Relaxed structures: ScInO3

In ScInO3, every Sc atom was replaced by Al or Ga. Each began in the structure of ScInO3, and the atoms and the lattice relaxed within its symmetry.

ScInO3 (P63/mmc), relaxed in r2SCAN (GPAW):
{"group": "P6_3/mmc", "cell": {"a": 3.434, "c": 12.535}, "sites": [["In", "2a", 0, 0, 0], ["O", "2b", 0, 0, 0.25], ["O", "4f", "1/3", "2/3", 0.5814], ["Sc", "2d", "1/3", "2/3", 0.75]]}

GaInO3 (P63/mmc), relaxed in PBEsol (GPAW):
{"group": "P6_3/mmc", "cell": {"a": 3.353, "c": 12.066}, "sites": [["Ga", "2d", "1/3", "2/3", 0.75], ["In", "2a", 0, 0, 0], ["O", "2b", 0, 0, 0.25], ["O", "4f", "1/3", "2/3", 0.5856]]}

GaInO3 (P63/mmc), relaxed in r2SCAN (GPAW):
{"group": "P6_3/mmc", "cell": {"a": 3.341, "c": 12.054}, "sites": [["Ga", "2d", "1/3", "2/3", 0.75], ["In", "2a", 0, 0, 0], ["O", "2b", 0, 0, 0.25], ["O", "4f", "1/3", "2/3", 0.5864]]}

GaInO3 (P63/mmc), held on the lattice of ScInO3, relaxed in PBE (VASP):
{"group": "P6_3/mmc", "cell": {"a": 3.466, "c": 12.719}, "sites": [["Ga", "2d", "1/3", "2/3", 0.75], ["In", "2a", 0, 0, 0], ["O", "2b", 0, 0, 0.25], ["O", "4f", "1/3", "2/3", 0.5868]]}

GaInO3 (P63/mmc), held on the lattice of ScInO3, relaxed in PBEsol (GPAW):
{"group": "P6_3/mmc", "cell": {"a": 3.425, "c": 12.512}, "sites": [["Ga", "2d", "1/3", "2/3", 0.75], ["In", "2a", 0, 0, 0], ["O", "2b", 0, 0, 0.25], ["O", "4f", "1/3", "2/3", 0.586]]}

GaInO3 (P63/mmc), held on the lattice of ScInO3, relaxed in r2SCAN (GPAW):
{"group": "P6_3/mmc", "cell": {"a": 3.434, "c": 12.536}, "sites": [["Ga", "2d", "1/3", "2/3", 0.75], ["In", "2a", 0, 0, 0], ["O", "2b", 0, 0, 0.25], ["O", "4f", "1/3", "2/3", 0.5866]]}
